Relaxed structures: In5Ga3P8

In In5Ga3P8, one P atom in 24 (site 5 of 8) was replaced by Se or Te. All runs used one cell of 48 atoms, in which the atoms and the lattice relaxed.

In5Ga3P8 (Cm), relaxed in r2SCAN:
{"group": "Cm", "cell": {"a": 7.022, "b": 4.055, "c": 26.704, "beta": 95.02}, "sites": [["Ga", "2a", 0.1245, 0, 0.3735], ["Ga", "2a", 0.1269, 0.5, 0.8808], ["Ga", "2a", 0.4989, 0.5, 0.9967], ["In", "2a", 0.2501, 0.5, 0.2503], ["In", "2a", 0.2525, 0, 0.7576], ["In", "2a", 0.3733, 0, 0.1199], ["In", "2a", 0.3757, 0.5, 0.6271], ["In", "2a", 0.4989, 0, 0.4966], ["P", "2a", 0.0284, 0, 0.0852], ["P", "2a", 0.0307, 0.5, 0.5922], ["P", "2a", 0.154, 0, 0.462], ["P", "2a", 0.1566, 0.5, 0.9697], ["P", "2a", 0.2822, 0.5, 0.3465], ["P", "2a", 0.2846, 0, 0.8537], ["P", "2a", 0.4051, 0, 0.2154], ["P", "2a", 0.4075, 0.5, 0.7227]]}

In5Ga3P8 (Cm), relaxed in PBEsol:
{"group": "Cm", "cell": {"a": 6.994, "b": 4.038, "c": 26.587, "beta": 95.02}, "sites": [["Ga", "2a", 0.1244, 0, 0.3734], ["Ga", "2a", 0.1269, 0.5, 0.8806], ["Ga", "2a", 0.4989, 0.5, 0.9966], ["In", "2a", 0.2501, 0.5, 0.2504], ["In", "2a", 0.2525, 0, 0.7576], ["In", "2a", 0.3733, 0, 0.12], ["In", "2a", 0.3757, 0.5, 0.6271], ["In", "2a", 0.4989, 0, 0.4967], ["P", "2a", 0.0284, 0, 0.0853], ["P", "2a", 0.0307, 0.5, 0.5923], ["P", "2a", 0.154, 0, 0.4621], ["P", "2a", 0.1566, 0.5, 0.9697], ["P", "2a", 0.2822, 0.5, 0.3465], ["P", "2a", 0.2846, 0, 0.8537], ["P", "2a", 0.4052, 0, 0.2155], ["P", "2a", 0.4075, 0.5, 0.7227]]}

Se substituting for P (site 5 of 8) in In5Ga3P8 (Cm), 1 in 24, relaxed in r2SCAN:
48
Lattice="-0.0015 7.0611 -0.0008 -6.1173 3.5318 -0.0017 -2.0335 1.1741 26.6298" pbc="T T T"
P -6.115 3.532 2.27
P -2.039 3.529 2.271
P -4.08 7.062 2.271
In -4.078 2.354 3.177
In -6.118 5.885 3.177
In -2.04 5.885 3.167
P -4.078 2.354 5.731
P -6.117 5.885 5.73
P -2.04 5.884 5.718
In -4.074 4.711 6.636
In -6.123 8.242 6.635
In -2.04 8.233 6.636
P -4.066 4.714 9.205
P -6.128 8.245 9.205
P -2.039 8.225 9.205
Ga -6.11 3.536 9.861
Ga -2.04 3.522 9.862
Ga -4.086 7.066 9.86
P -6.096 3.543 12.256
P -2.038 3.507 12.257
P -4.099 7.073 12.254
In -2.04 5.885 13.013
In -4.077 2.354 13.17
In -6.117 5.885 13.169
P -6.114 5.884 15.745
P -4.076 9.413 15.745
Se -2.038 5.884 15.755
In -2.036 1.303 16.789
In -4.187 4.643 16.788
In -6.008 8.175 16.787
P -4.067 4.707 19.299
P -6.117 8.238 19.299
P -2.034 8.229 19.299
In -6.104 3.532 20.247
In -2.034 3.52 20.248
In -4.08 7.062 20.247
P -2.033 3.528 22.784
P -4.071 7.057 22.784
P -6.113 10.589 22.783
Ga -4.072 2.35 23.489
Ga -6.111 5.882 23.488
Ga -2.034 5.881 23.491
P -6.11 5.882 25.849
P -4.073 9.411 25.849
P -2.034 5.881 25.853
Ga -2.032 1.175 26.54
Ga -4.073 4.703 26.539
Ga -6.113 8.236 26.539

Se substituting for P (site 5 of 8) in In5Ga3P8 (Cm), 1 in 24, relaxed in PBEsol:
48
Lattice="-0.0017 7.0319 -0.0011 -6.0924 3.5174 -0.0022 -2.0236 1.1683 26.5133" pbc="T T T"
P -6.09 3.518 2.262
P -2.031 3.514 2.263
P -4.063 7.033 2.262
In -4.061 2.345 3.166
In -6.093 5.861 3.165
In -2.032 5.86 3.156
P -4.061 2.344 5.707
P -6.092 5.861 5.706
P -2.031 5.86 5.693
In -4.057 4.691 6.608
In -6.098 8.208 6.607
In -2.032 8.199 6.608
P -4.049 4.694 9.165
P -6.102 8.211 9.165
P -2.03 8.191 9.165
Ga -6.084 3.522 9.813
Ga -2.031 3.507 9.814
Ga -4.068 7.036 9.812
P -6.069 3.528 12.201
P -2.029 3.491 12.202
P -4.083 7.044 12.199
In -2.032 5.86 12.959
In -4.06 2.344 13.114
In -6.091 5.86 13.113
P -6.088 5.86 15.674
Se -2.03 5.859 15.684
P -4.059 9.373 15.674
In -2.027 1.296 16.717
In -4.167 4.624 16.715
In -5.984 8.142 16.714
P -4.048 4.688 19.217
P -6.092 8.204 19.217
P -2.025 8.193 19.217
In -6.077 3.518 20.158
In -2.024 3.503 20.159
In -4.063 7.033 20.158
P -2.023 3.513 22.686
P -4.054 7.028 22.685
P -6.087 10.544 22.684
Ga -4.054 2.34 23.381
Ga -6.085 5.857 23.38
Ga -2.024 5.856 23.383
P -6.084 5.857 25.738
P -2.024 5.856 25.741
P -4.055 9.371 25.738
Ga -2.022 1.169 26.42
Ga -4.055 4.683 26.419
Ga -6.086 8.201 26.419

Te substituting for P (site 5 of 8) in In5Ga3P8 (Cm), 1 in 24, relaxed in r2SCAN:
48
Lattice="-0.0072 7.0764 -0.0029 -6.1392 3.5445 -0.0058 -2.0272 1.1704 26.7415" pbc="T T T"
P -6.135 3.543 2.278
P -2.046 3.537 2.281
P -4.095 7.079 2.278
In -4.092 2.363 3.178
In -6.141 5.903 3.176
In -2.05 5.898 3.173
P -4.09 2.363 5.734
P -6.14 5.901 5.731
P -2.049 5.898 5.727
In -4.094 4.724 6.634
In -6.146 8.263 6.628
In -2.055 8.256 6.634
P -4.086 4.73 9.206
P -2.056 8.246 9.206
P -6.146 8.263 9.2
Ga -2.049 3.519 9.856
Ga -6.121 3.555 9.853
Ga -4.123 7.095 9.86
P -2.048 3.492 12.257
P -6.097 3.568 12.254
P -4.136 7.103 12.259
In -2.05 5.898 12.905
In -4.095 2.365 13.206
In -6.144 5.904 13.203
P -4.082 2.357 15.809
P -6.131 5.897 15.806
Te -2.038 5.891 15.794
In -2.038 1.417 16.928
In -4.295 4.597 16.926
In -5.932 8.14 16.92
P -2.021 1.169 19.432
P -4.072 4.706 19.429
P -6.118 8.247 19.423
In -6.112 3.535 20.375
In -2.027 3.521 20.378
In -4.08 7.071 20.372
P -2.023 3.529 22.913
P -4.068 7.064 22.906
P -6.124 10.604 22.907
Ga -4.068 2.349 23.612
Ga -6.117 5.889 23.609
Ga -2.027 5.885 23.616
P -4.069 2.349 25.974
P -6.117 5.89 25.971
P -2.027 5.885 25.976
Ga -2.023 1.169 26.662
Ga -4.073 4.708 26.659
Ga -6.122 8.25 26.656

Te substituting for P (site 5 of 8) in In5Ga3P8 (Cm), 1 in 24, relaxed in PBEsol:
48
Lattice="-0.0071 7.0464 -0.0031 -6.1131 3.5294 -0.0063 -2.017 1.1645 26.6206" pbc="T T T"
P -6.109 3.529 2.269
P -2.037 3.522 2.272
P -4.078 7.049 2.269
In -4.075 2.353 3.167
In -6.115 5.878 3.164
In -2.041 5.873 3.16
P -4.072 2.352 5.71
P -6.113 5.876 5.707
P -2.039 5.872 5.701
In -4.075 4.703 6.606
In -6.119 8.228 6.6
In -2.045 8.22 6.606
P -4.065 4.708 9.166
P -6.119 8.228 9.16
P -2.044 8.209 9.166
Ga -6.093 3.538 9.806
Ga -2.038 3.503 9.809
Ga -4.102 7.063 9.812
P -2.037 3.474 12.201
P -6.067 3.553 12.198
P -4.117 7.072 12.202
In -2.039 5.872 12.852
In -4.075 2.353 13.15
In -6.115 5.878 13.147
P -4.063 2.346 15.734
P -6.103 5.871 15.731
Te -2.028 5.866 15.72
In -4.274 4.577 16.848
In -5.907 8.105 16.843
In -2.028 1.408 16.851
P -2.013 1.162 19.345
P -4.053 4.687 19.342
P -6.094 8.213 19.337
In -6.084 3.521 20.281
In -2.019 3.505 20.284
In -4.065 7.042 20.278
P -2.014 3.514 22.81
P -4.051 7.034 22.803
P -6.098 10.559 22.803
Ga -4.051 2.339 23.499
Ga -6.092 5.864 23.496
Ga -2.019 5.861 23.503
P -4.051 2.339 25.858
P -6.091 5.865 25.855
P -2.019 5.86 25.86
Ga -2.015 1.164 26.538
Ga -4.055 4.688 26.535
Ga -6.096 8.215 26.531
